Relaxed structures: ZrTiSiGe

In ZrTiSiGe, every Ti atom was replaced by Mo or Hf. Each began in the structure of ZrTiSiGe, and the atoms and the lattice relaxed within its symmetry.

ZrMoSiGe (Pmmm), unstable to distortion according to a learned potential, relaxed in r2SCAN (VASP):
{"group": "Pmmm", "cell": {"a": 3.533, "b": 4.001, "c": 4.692}, "sites": [["Ge", "1g", 0, 0.5, 0.5], ["Mo", "1d", 0.5, 0, 0.5], ["Si", "1f", 0.5, 0.5, 0], ["Zr", "1a", 0, 0, 0]]}

ZrMoSiGe (Pmmm), unstable to distortion according to a learned potential, relaxed in PBE (CP2K):
{"group": "Pmmm", "cell": {"a": 3.532, "b": 4.052, "c": 4.729}, "sites": [["Ge", "1g", 0, 0.5, 0.5], ["Mo", "1d", 0.5, 0, 0.5], ["Si", "1f", 0.5, 0.5, 0], ["Zr", "1a", 0, 0, 0]]}

ZrHfSiGe (Pmmm), unstable to distortion according to a learned potential, relaxed in r2SCAN (VASP):
{"group": "Pmmm", "cell": {"a": 3.769, "b": 3.924, "c": 4.997}, "sites": [["Ge", "1b", 0.5, 0, 0], ["Hf", "1e", 0, 0.5, 0], ["Si", "1h", 0.5, 0.5, 0.5], ["Zr", "1c", 0, 0, 0.5]]}

ZrHfSiGe (Pmmm), unstable to distortion according to a learned potential, relaxed in PBEsol (Quantum ESPRESSO):
{"group": "Pmmm", "cell": {"a": 3.789, "b": 3.902, "c": 4.845}, "sites": [["Ge", "1b", 0.5, 0, 0], ["Hf", "1e", 0, 0.5, 0], ["Si", "1h", 0.5, 0.5, 0.5], ["Zr", "1c", 0, 0, 0.5]]}

ZrHfSiGe (Pmmm), unstable to distortion according to a learned potential, relaxed in PBE (CP2K):
{"group": "Pmmm", "cell": {"a": 3.809, "b": 3.951, "c": 4.973}, "sites": [["Ge", "1b", 0.5, 0, 0], ["Hf", "1e", 0, 0.5, 0], ["Si", "1h", 0.5, 0.5, 0.5], ["Zr", "1c", 0, 0, 0.5]]}

ZrHfSiGe (Pmmm), held on the lattice of ZrTiSiGe, relaxed in r2SCAN (VASP):
{"group": "Pmmm", "cell": {"a": 3.792, "b": 3.803, "c": 4.749}, "sites": [["Ge", "1b", 0.5, 0, 0], ["Hf", "1e", 0, 0.5, 0], ["Si", "1h", 0.5, 0.5, 0.5], ["Zr", "1c", 0, 0, 0.5]]}

ZrHfSiGe (Pmmm), held on the lattice of ZrTiSiGe, relaxed in PBE (CP2K):
{"group": "Pmmm", "cell": {"a": 3.819, "b": 3.839, "c": 4.721}, "sites": [["Ge", "1g", 0, 0.5, 0.5], ["Hf", "1d", 0.5, 0, 0.5], ["Si", "1f", 0.5, 0.5, 0], ["Zr", "1a", 0, 0, 0]]}
